Crystal record: AgAlTiSe4 (I-4)

This crystal was modelled from AgAlSnSe4 (I-4) by replacing Sn by Ti.

How was it computed?
VASP relaxed the cell in HSE06, with PBE PAW potentials (Al, Ti_sv, Se, Ag), a 450 eV cutoff, Gaussian smearing of 0.02 eV, 25% exact exchange screened at 0.2 1/Å, and energies, forces and stresses corrected to twice the k-points along each axis by r2SCAN's change. A copy was also relaxed with r2SCAN (VASP) and the machine-learned potential PET-OMAD-S.

Computing times, on virtual CPUs of a shared AMD EPYC server
Method | k-points | One run
HSE06 (VASP) | 3×3×3 | not given
r2SCAN (VASP) | 6×6×6 | not given
SCAN+rVV10 (VASP) | 6×6×6 | not given
SCAN (VASP) | 6×6×6 | not given
HSE03 (VASP) | 3×3×3 | not given
PET-OMAD-S | n/a | under 1 s on 1 CPU
PBEsol+DMFT (w2dynamics) | 6×6×6 | 7.1 min on 8 CPUs
One run is the wall time to compute the 7-atom cell from scratch, at fixed geometry with those k-points, plus any analysis of its bands, orbitals and charges, which differs between methods. Semilocal runs correct the energies, forces and stresses of HSE06 (VASP) for a coarse k-mesh, and a single run's time leaves them out. DMFT's k-points and times are for primitive cells, which can have fewer atoms, and one run covers its bands and all the iterations of its loop.

The HSE06 k-mesh is coarse, which can put its gap about 0.05 eV off.

Where are the atoms?
The crystal is tetragonal (I-4). Its primitive cell in POSCAR format:
AgAlTiSe4
1.0
-2.954 2.954 5.3527
2.954 -2.954 5.3527
2.954 2.954 -5.3527
Al Se Ag Ti
1 4 1 1
Direct
0.25 0.75 0.5
0.1437 0.6041 0.0134
0.3959 0.4093 0.5396
0.5907 0.1302 0.9866
0.8698 0.8563 0.4604
0 0 0
0.5 0.5 0

Ti has 4 Se at 2.39 Å; Al has 4 Se at 2.39 Å; Ag has 4 Se at 2.67 Å.

What does the calculation predict?
Band gap (eV): HSE06 gives 2.02, r2SCAN gives 1.29
Formation energy (eV/atom): HSE06 gives −0.869, r2SCAN gives −0.875, PET-OMAD-S gives −0.673
Volume per atom (Å³): HSE06 gives 26.69, r2SCAN gives 26.47, PET-OMAD-S gives 25.30
Bulk modulus (GPa): PET-OMAD-S gives 27
Harmonic-mean electron mass (m_e): HSE06 gives 0.908, r2SCAN gives 1.032
Harmonic-mean hole mass (m_e): HSE06 gives 1.08, r2SCAN gives 1.15

In HSE06 the gap is indirect. Dynamical mean-field theory (PBEsol+DMFT in w2dynamics; U = 3.7 eV and J = 0.57 eV on Ti d; a static U of 3 eV on Se p) describes the paramagnet at 600 K. Such results depend on U and J, and a gap is typically 0.6 eV off. The paramagnet is an insulator, whose states are 7% Ti d just below the gap and 79% just above. It has a gap of about 1.1 eV and no large unscreened d moment.

What is known of its stability?
At 0 K, PET-OMAD-S finds no imaginary vibration in a supercell of 56 atoms.